Relaxed structures: Ag

Films of Ag with (11-20) faces were cut to different thicknesses. Each has the bulk's composition, and bare surfaces. The in-plane lattice was held at the bulk's, and all atoms relaxed.

The (11-20) surface of Ag (P63/mmc), 4.3 Å film, relaxed in r2SCAN:
12
Lattice="9.4453 0 0 0 5.0398 0 0 0 15.8727" pbc="T T F"
Ag 0 2.52 6.539
Ag 4.723 2.52 6.539
Ag 7.084 0.883 6.552
Ag 2.361 4.157 6.552
Ag 0 0 7.936
Ag 4.723 0 7.936
Ag 2.361 1.641 7.936
Ag 7.084 3.399 7.936
Ag 7.084 0.883 9.32
Ag 0 2.52 9.333
Ag 4.723 2.52 9.333
Ag 2.361 4.157 9.32

The (11-20) surface of Ag (P63/mmc), 4.3 Å film, relaxed in r2SCAN+D3(BJ):
12
Lattice="9.3712 0 0 0 4.9976 0 0 0 15.8727" pbc="T T F"
Ag 7.028 0.844 6.536
Ag 0 2.499 6.525
Ag 4.686 2.499 6.525
Ag 2.343 4.153 6.536
Ag 0 0 7.936
Ag 4.686 0 7.936
Ag 2.343 1.657 7.936
Ag 7.028 3.34 7.936
Ag 7.028 0.844 9.337
Ag 0 2.499 9.348
Ag 4.686 2.499 9.348
Ag 2.343 4.153 9.337

The (11-20) surface of Ag (P63/mmc), 5.7 Å film, relaxed in r2SCAN:
16
Lattice="9.4453 0 0 0 5.0398 0 0 0 17.3091" pbc="T T F"
Ag 7.084 0.897 6.611
Ag 0 2.52 6.597
Ag 4.723 2.52 6.597
Ag 2.361 4.143 6.611
Ag 0 0 7.868
Ag 4.723 0 7.868
Ag 2.361 1.637 7.873
Ag 7.084 3.403 7.873
Ag 7.084 0.883 9.436
Ag 0 2.52 9.441
Ag 4.723 2.52 9.441
Ag 2.361 4.157 9.436
Ag 0 0 10.712
Ag 4.723 0 10.712
Ag 2.361 1.623 10.698
Ag 7.084 3.417 10.698

The (11-20) surface of Ag (P63/mmc), 5.7 Å film, relaxed in PBEsol:
16
Lattice="9.3386 0 0 0 4.9759 0 0 0 17.3091" pbc="T T F"
Ag 7.004 0.886 6.627
Ag 0 2.488 6.616
Ag 4.669 2.488 6.616
Ag 2.335 4.09 6.627
Ag 0 0 7.883
Ag 4.669 0 7.883
Ag 2.335 1.618 7.891
Ag 7.004 3.358 7.891
Ag 7.004 0.87 9.418
Ag 0 2.488 9.426
Ag 4.669 2.488 9.426
Ag 2.335 4.106 9.418
Ag 0 0 10.693
Ag 4.669 0 10.693
Ag 2.335 1.602 10.682
Ag 7.004 3.374 10.682

The (11-20) surface of Ag (P63/mmc), 5.7 Å film, relaxed in r2SCAN+D3(BJ):
16
Lattice="9.3712 0 0 0 4.9976 0 0 0 17.3091" pbc="T T F"
Ag 7.028 0.858 6.583
Ag 0 2.499 6.566
Ag 4.686 2.499 6.566
Ag 2.343 4.139 6.583
Ag 0 0 7.874
Ag 4.686 0 7.874
Ag 2.343 1.655 7.878
Ag 7.028 3.342 7.878
Ag 7.028 0.843 9.431
Ag 0 2.499 9.435
Ag 4.686 2.499 9.435
Ag 2.343 4.154 9.431
Ag 0 0 10.743
Ag 4.686 0 10.743
Ag 2.343 1.64 10.726
Ag 7.028 3.357 10.726

The (11-20) surface of Ag (P63/mmc), 7.2 Å film, relaxed in r2SCAN:
20
Lattice="9.4453 0 0 0 5.0398 0 0 0 18.7454" pbc="T T F"
Ag 7.084 0.898 6.585
Ag 0 2.52 6.568
Ag 4.723 2.52 6.568
Ag 2.361 4.142 6.585
Ag 0 0 7.865
Ag 4.723 0 7.865
Ag 2.361 1.648 7.89
Ag 7.084 3.392 7.89
Ag 7.084 0.824 9.373
Ag 0 2.52 9.373
Ag 4.723 2.52 9.373
Ag 2.361 4.216 9.373
Ag 0 0 10.88
Ag 4.723 0 10.88
Ag 2.361 1.648 10.856
Ag 7.084 3.392 10.856
Ag 7.084 0.898 12.161
Ag 0 2.52 12.177
Ag 4.723 2.52 12.177
Ag 2.361 4.142 12.161

The (11-20) surface of Ag (P63/mmc), 7.2 Å film, relaxed in r2SCAN+D3(BJ):
20
Lattice="9.3712 0 0 0 4.9976 0 0 0 18.7454" pbc="T T F"
Ag 7.028 0.866 6.571
Ag 0 2.499 6.556
Ag 4.686 2.499 6.556
Ag 2.343 4.132 6.571
Ag 0 0 7.872
Ag 4.686 0 7.872
Ag 2.343 1.656 7.895
Ag 7.028 3.342 7.895
Ag 7.028 0.802 9.373
Ag 0 2.499 9.373
Ag 4.686 2.499 9.373
Ag 2.343 4.196 9.373
Ag 0 0 10.873
Ag 4.686 0 10.873
Ag 2.343 1.656 10.851
Ag 7.028 3.342 10.851
Ag 7.028 0.866 12.174
Ag 0 2.499 12.19
Ag 4.686 2.499 12.19
Ag 2.343 4.132 12.174

The (11-20) surface of Ag (P63/mmc), 8.6 Å film, relaxed in r2SCAN:
24
Lattice="9.4453 0 0 0 5.0398 0 0 0 20.1818" pbc="T T F"
Ag 0 2.52 6.545
Ag 4.723 2.52 6.545
Ag 7.084 0.903 6.565
Ag 2.361 4.137 6.565
Ag 0 0 7.854
Ag 4.723 0 7.854
Ag 2.361 1.646 7.869
Ag 7.084 3.393 7.869
Ag 7.084 0.822 9.395
Ag 0 2.52 9.387
Ag 4.723 2.52 9.387
Ag 2.361 4.217 9.395
Ag 0 0 10.795
Ag 4.723 0 10.795
Ag 2.361 1.698 10.787
Ag 7.084 3.342 10.787
Ag 7.084 0.873 12.313
Ag 0 2.52 12.328
Ag 4.723 2.52 12.328
Ag 2.361 4.166 12.313
Ag 0 0 13.636
Ag 4.723 0 13.636
Ag 2.361 1.617 13.617
Ag 7.084 3.422 13.617

The (11-20) surface of Ag (P63/mmc), 8.6 Å film, relaxed in r2SCAN+D3(BJ):
24
Lattice="9.3712 0 0 0 4.9976 0 0 0 20.1818" pbc="T T F"
Ag 0 2.499 6.542
Ag 4.686 2.499 6.542
Ag 7.028 0.873 6.56
Ag 2.343 4.125 6.56
Ag 0 0 7.867
Ag 4.686 0 7.867
Ag 2.343 1.65 7.881
Ag 7.028 3.348 7.881
Ag 7.028 0.806 9.393
Ag 0 2.499 9.386
Ag 4.686 2.499 9.386
Ag 2.343 4.191 9.393
Ag 0 0 10.796
Ag 4.686 0 10.796
Ag 2.343 1.692 10.789
Ag 7.028 3.305 10.789
Ag 7.028 0.849 12.301
Ag 0 2.499 12.314
Ag 4.686 2.499 12.314
Ag 2.343 4.149 12.301
Ag 0 0 13.64
Ag 4.686 0 13.64
Ag 2.343 1.626 13.622
Ag 7.028 3.372 13.622
